Relaxed structures: LiHg2AlSe4

In LiHg2AlSe4, one Hg atom in 10 (site 1 of 2) was replaced by Zn or Ag. All runs used one cell of 40 atoms, in which the atoms and the lattice relaxed.

LiHg2AlSe4 (I-4), relaxed in r2SCAN+D3(BJ)-ATM (our DFT code):
{"group": "I-4", "cell": {"a": 5.877, "c": 11.849}, "sites": [["Al", "2c", 0, 0.5, 0.25], ["Hg", "2b", 0, 0, 0.5], ["Hg", "2d", 0, 0.5, 0.75], ["Li", "2a", 0, 0, 0], ["Se", "8g", 0.2167, 0.2585, 0.1282]]}

LiHg2AlSe4 (I-4), relaxed in N12-SX (VASP):
{"group": "I-4", "cell": {"a": 5.895, "c": 11.936}, "sites": [["Al", "2c", 0, 0.5, 0.25], ["Hg", "2b", 0, 0, 0.5], ["Hg", "2d", 0, 0.5, 0.75], ["Li", "2a", 0, 0, 0], ["Se", "8g", 0.2181, 0.2599, 0.1289]]}

Zn substituting for Hg (site 1 of 2) in LiHg2AlSe4 (I-4), 1 in 10, relaxed in r2SCAN (our DFT code):
{"group": "I-4", "cell": {"a": 13.182, "c": 11.8}, "sites": [["Al", "2c", 0, 0.5, 0.25], ["Al", "8g", 0.1007, 0.1973, 0.7453], ["Hg", "2d", 0, 0.5, 0.75], ["Hg", "8g", 0.0985, 0.7016, 0.0009], ["Hg", "8g", 0.1006, 0.197, 0.2577], ["Li", "2a", 0, 0, 0], ["Li", "8g", 0.1015, 0.7002, 0.5028], ["Se", "8g", 0.0346, 0.8482, 0.6171], ["Se", "8g", 0.0382, 0.3609, 0.3739], ["Se", "8g", 0.0585, 0.8619, 0.1308], ["Se", "8g", 0.061, 0.3369, 0.8677], ["Se", "8g", 0.2405, 0.7567, 0.3708], ["Zn", "2b", 0, 0, 0.5]]}

Zn substituting for Hg (site 1 of 2) in LiHg2AlSe4 (I-4), 1 in 10, relaxed in PBEsol (our DFT code):
{"group": "I-4", "cell": {"a": 13.076, "c": 11.766}, "sites": [["Al", "2c", 0, 0.5, 0.25], ["Al", "8g", 0.1006, 0.1975, 0.7454], ["Hg", "2d", 0, 0.5, 0.75], ["Hg", "8g", 0.099, 0.7015, 0.0008], ["Hg", "8g", 0.1001, 0.1968, 0.2577], ["Li", "2a", 0, 0, 0], ["Li", "8g", 0.1018, 0.7002, 0.503], ["Se", "8g", 0.0357, 0.8481, 0.6165], ["Se", "8g", 0.0382, 0.3598, 0.3748], ["Se", "8g", 0.0576, 0.8616, 0.13], ["Se", "8g", 0.0604, 0.338, 0.8687], ["Se", "8g", 0.2408, 0.7554, 0.3711], ["Zn", "2b", 0, 0, 0.5]]}

Zn substituting for Hg (site 1 of 2) in LiHg2AlSe4 (I-4), 1 in 10, relaxed in r2SCAN+D3(BJ)-ATM (our DFT code):
{"group": "I-4", "cell": {"a": 13.118, "c": 11.736}, "sites": [["Al", "2c", 0, 0.5, 0.25], ["Al", "8g", 0.1008, 0.1973, 0.7452], ["Hg", "2d", 0, 0.5, 0.75], ["Hg", "8g", 0.0984, 0.7016, 0.001], ["Hg", "8g", 0.1007, 0.1969, 0.2581], ["Li", "2a", 0, 0, 0], ["Li", "8g", 0.1015, 0.7002, 0.503], ["Se", "8g", 0.0347, 0.8477, 0.6165], ["Se", "8g", 0.0376, 0.3606, 0.3744], ["Se", "8g", 0.0582, 0.8624, 0.1305], ["Se", "8g", 0.0616, 0.3372, 0.8681], ["Se", "8g", 0.2401, 0.7563, 0.3713], ["Zn", "2b", 0, 0, 0.5]]}

Zn substituting for Hg (site 1 of 2) in LiHg2AlSe4 (I-4), 1 in 10, relaxed in HSE06 (VASP):
{"group": "I-4", "cell": {"a": 13.157, "c": 11.82}, "sites": [["Al", "2c", 0, 0.5, 0.25], ["Al", "8g", 0.1005, 0.1976, 0.7458], ["Hg", "2d", 0, 0.5, 0.75], ["Hg", "8g", 0.0988, 0.7012, 0.0007], ["Hg", "8g", 0.1002, 0.1972, 0.2565], ["Li", "2a", 0, 0, 0], ["Li", "8g", 0.1015, 0.7004, 0.5024], ["Se", "8g", 0.0352, 0.8477, 0.6185], ["Se", "8g", 0.0384, 0.3606, 0.3734], ["Se", "8g", 0.0589, 0.8615, 0.1304], ["Se", "8g", 0.0608, 0.3374, 0.8681], ["Se", "8g", 0.2406, 0.7571, 0.3706], ["Zn", "2b", 0, 0, 0.5]]}

Zn substituting for Hg (site 1 of 2) in LiHg2AlSe4 (I-4), 1 in 10, relaxed in N12-SX (VASP):
{"group": "I-4", "cell": {"a": 13.157, "c": 11.825}, "sites": [["Al", "2c", 0, 0.5, 0.25], ["Al", "8g", 0.1004, 0.1976, 0.7457], ["Hg", "2d", 0, 0.5, 0.75], ["Hg", "8g", 0.0987, 0.7014, 0.0007], ["Hg", "8g", 0.1003, 0.1972, 0.2568], ["Li", "2a", 0, 0, 0], ["Li", "8g", 0.1015, 0.7004, 0.5024], ["Se", "8g", 0.0351, 0.848, 0.6183], ["Se", "8g", 0.0385, 0.3608, 0.3734], ["Se", "8g", 0.0589, 0.8616, 0.1307], ["Se", "8g", 0.0608, 0.3372, 0.8679], ["Se", "8g", 0.2407, 0.7571, 0.3704], ["Zn", "2b", 0, 0, 0.5]]}

Ag substituting for Hg (site 1 of 2) in LiHg2AlSe4 (I-4), 1 in 10, spin-polarized, relaxed in r2SCAN (our DFT code):
{"group": "I-4", "cell": {"a": 13.142, "c": 11.984}, "sites": [["Ag", "2b", 0, 0, 0.5], ["Al", "2c", 0, 0.5, 0.25], ["Al", "8g", 0.1001, 0.2, 0.7513], ["Hg", "2d", 0, 0.5, 0.75], ["Hg", "8g", 0.0988, 0.6978, 0.0001], ["Hg", "8g", 0.1014, 0.1967, 0.2503], ["Li", "2a", 0, 0, 0], ["Li", "8g", 0.0989, 0.7043, 0.4992], ["Se", "8g", 0.037, 0.8427, 0.6289], ["Se", "8g", 0.0385, 0.359, 0.37], ["Se", "8g", 0.0603, 0.8602, 0.1275], ["Se", "8g", 0.0633, 0.3412, 0.8722], ["Se", "8g", 0.2391, 0.2399, 0.6288]]}

Ag substituting for Hg (site 1 of 2) in LiHg2AlSe4 (I-4), 1 in 10, spin-polarized, relaxed in PBEsol (our DFT code) (doubtful):
{"group": "I-4", "cell": {"a": 13.032, "c": 11.935}, "sites": [["Ag", "2b", 0, 0, 0.5], ["Al", "2c", 0, 0.5, 0.25], ["Al", "8g", 0.0994, 0.2001, 0.7509], ["Hg", "2d", 0, 0.5, 0.75], ["Hg", "8g", 0.0994, 0.6982, 0], ["Hg", "8g", 0.1016, 0.1962, 0.2509], ["Li", "2a", 0, 0, 0], ["Li", "8g", 0.099, 0.7042, 0.4998], ["Se", "8g", 0.0378, 0.8436, 0.627], ["Se", "8g", 0.0388, 0.3577, 0.3708], ["Se", "8g", 0.0592, 0.86, 0.1271], ["Se", "8g", 0.0628, 0.3423, 0.8731], ["Se", "8g", 0.24, 0.7596, 0.3717]]}

Ag substituting for Hg (site 1 of 2) in LiHg2AlSe4 (I-4), 1 in 10, spin-polarized, relaxed in r2SCAN+D3(BJ)-ATM (our DFT code):
{"group": "I-4", "cell": {"a": 13.076, "c": 11.919}, "sites": [["Ag", "2b", 0, 0, 0.5], ["Al", "2c", 0, 0.5, 0.25], ["Al", "8g", 0.1002, 0.2, 0.7513], ["Hg", "2d", 0, 0.5, 0.75], ["Hg", "8g", 0.0987, 0.6975, 0.0001], ["Hg", "8g", 0.1013, 0.1967, 0.2501], ["Li", "2a", 0, 0, 0], ["Li", "8g", 0.0989, 0.7045, 0.4992], ["Se", "8g", 0.0372, 0.8423, 0.6284], ["Se", "8g", 0.0379, 0.3586, 0.3704], ["Se", "8g", 0.0601, 0.8607, 0.1269], ["Se", "8g", 0.0641, 0.3416, 0.8727], ["Se", "8g", 0.2394, 0.2395, 0.6283]]}
